Trigonal Co4Ni3Cu3 from first principles

The starting structure is that of Co (P6_3/mmc), with 3/10 of the Co replaced by Cu and 3/10 of the Co replaced by Ni in one ordered arrangement.

How was it computed?
The geometry is from PBEsol (our DFT code, 420 eV cutoff) under symmetry constraints. Single-point runs followed with r2SCAN (VASP). Values from the machine-learned potential PET-OMat-S follow a separate relaxation.

Computing times, on virtual CPUs of a shared AMD EPYC server
Method | k-points | One run
PBEsol (our DFT code) | 14×14×2 | 1.7 min on 1 CPU
r2SCAN (VASP) | 14×14×2 | not given
v2-sregTM (VASP) | 14×14×2 | not given
HSE06 (our DFT code) | 13×13×2 | 4.6 min on 16 CPUs
PET-OMat-S | n/a | under 1 s on 1 CPU
PBEsol+DMFT (w2dynamics) | 22×22×2 | not given
One run is the wall time to compute the 10-atom cell from scratch, at fixed geometry with those k-points, plus any analysis of its bands, orbitals and charges, which differs between methods. DMFT's k-points and times are for primitive cells, which can have fewer atoms, and one run covers its bands and all the iterations of its loop.

The density of states is a broadened average over interpolated bands, and can be 20% or more from the value at the Fermi level itself. Bulk Co4Ni3Cu3 was computed with parallel spins. At its relaxed geometry under PBEsol, the lower of two antiparallel starts ends within 15 meV per magnetic atom, so the true order is left open. The k-mesh alone can make changes of about 3% in the density of states, so its trend here is hardly resolved. A review of the runs doubts the density of states from HSE06 (our DFT code), as the run may have ended in a false, metastable or unconverged electronic or spin state.

Where are the atoms?
Trigonal, P3m1 (No. 156), with a = 2.466 Å, c = 20.280 Å
Co 1a (0, 0, 0.0526), 1b (1/3, 2/3, 0.3540), 1a (0, 0, 0.4489), 1b (1/3, 2/3, 0.7514)
Ni 1b (1/3, 2/3, 0.1489), 1b (1/3, 2/3, 0.5466), 1a (0, 0, 0.8478)
Cu 1a (0, 0, 0.2511), 1a (0, 0, 0.6488), 1b (1/3, 2/3, 0.9500)

What does the calculation predict?
Formation energy (eV/atom): PBEsol gives 0.053, PET-OMat-S gives 0.053
Bulk modulus (GPa): PET-OMat-S gives 177
Density of states within 0.4 eV of E_F (states/eV per atom): PBEsol gives 0.98, r2SCAN gives 0.81

The hybrid HSE06 in our DFT code disagrees on the density of states within 0.4 eV of E_F, giving 0.40 states/eV per atom.

What is known of its stability?
At 0 K, PBEsol finds no imaginary vibration at the zone centre. In PBEsol it is unstable against its elements.